Relaxed structures: In2GaN3

In In2GaN3, every N atom was replaced by P or As. Each began in the structure of In2GaN3, and the atoms and the lattice relaxed within its symmetry.

In2GaN3 (P-3m1), relaxed in RPBE+D3 (GPAW):
{"group": "P-3m1", "cell": {"a": 3.214, "c": 7.901}, "sites": [["Ga", "1a", 0, 0, 0], ["In", "2d", "1/3", "2/3", 0.6742], ["N", "1b", 0, 0, 0.5], ["N", "2d", "1/3", "2/3", 0.1488]]}

In2GaN3 (P-3m1), relaxed in LDA (SIESTA):
{"group": "P-3m1", "cell": {"a": 3.176, "c": 7.811}, "sites": [["Ga", "1a", 0, 0, 0], ["In", "2d", "1/3", "2/3", 0.6743], ["N", "1b", 0, 0, 0.5], ["N", "2d", "1/3", "2/3", 0.148]]}

In2GaP3 (P-3m1), unstable to distortion according to a learned potential, relaxed in PBEsol (VASP):
{"group": "P-3m1", "cell": {"a": 3.782, "c": 9.216}, "sites": [["Ga", "1a", 0, 0, 0], ["In", "2d", "1/3", "2/3", 0.6738], ["P", "1b", 0, 0, 0.5], ["P", "2d", "1/3", "2/3", 0.1479]]}

In2GaP3 (P-3m1), unstable to distortion according to a learned potential, relaxed in RPBE+D3 (GPAW):
{"group": "P-3m1", "cell": {"a": 3.82, "c": 9.342}, "sites": [["Ga", "1a", 0, 0, 0], ["In", "2d", "1/3", "2/3", 0.6737], ["P", "1b", 0, 0, 0.5], ["P", "2d", "1/3", "2/3", 0.1502]]}

In2GaP3 (P-3m1), unstable to distortion according to a learned potential, relaxed in LDA (SIESTA):
{"group": "P-3m1", "cell": {"a": 3.773, "c": 9.211}, "sites": [["Ga", "1a", 0, 0, 0], ["In", "2d", "1/3", "2/3", 0.6741], ["P", "1b", 0, 0, 0.5], ["P", "2d", "1/3", "2/3", 0.148]]}

In2GaAs3 (P-3m1), unstable to distortion according to a learned potential, relaxed in PBEsol (VASP):
{"group": "P-3m1", "cell": {"a": 3.94, "c": 9.501}, "sites": [["As", "1b", 0, 0, 0.5], ["As", "2d", "1/3", "2/3", 0.148], ["Ga", "1a", 0, 0, 0], ["In", "2d", "1/3", "2/3", 0.6736]]}

In2GaAs3 (P-3m1), unstable to distortion according to a learned potential, relaxed in RPBE+D3 (GPAW):
{"group": "P-3m1", "cell": {"a": 3.99, "c": 9.642}, "sites": [["As", "1b", 0, 0, 0.5], ["As", "2d", "1/3", "2/3", 0.1499], ["Ga", "1a", 0, 0, 0], ["In", "2d", "1/3", "2/3", 0.6736]]}

In2GaAs3 (P-3m1), unstable to distortion according to a learned potential, relaxed in LDA (SIESTA):
{"group": "P-3m1", "cell": {"a": 3.923, "c": 9.55}, "sites": [["As", "1b", 0, 0, 0.5], ["As", "2d", "1/3", "2/3", 0.1493], ["Ga", "1a", 0, 0, 0], ["In", "2d", "1/3", "2/3", 0.6734]]}
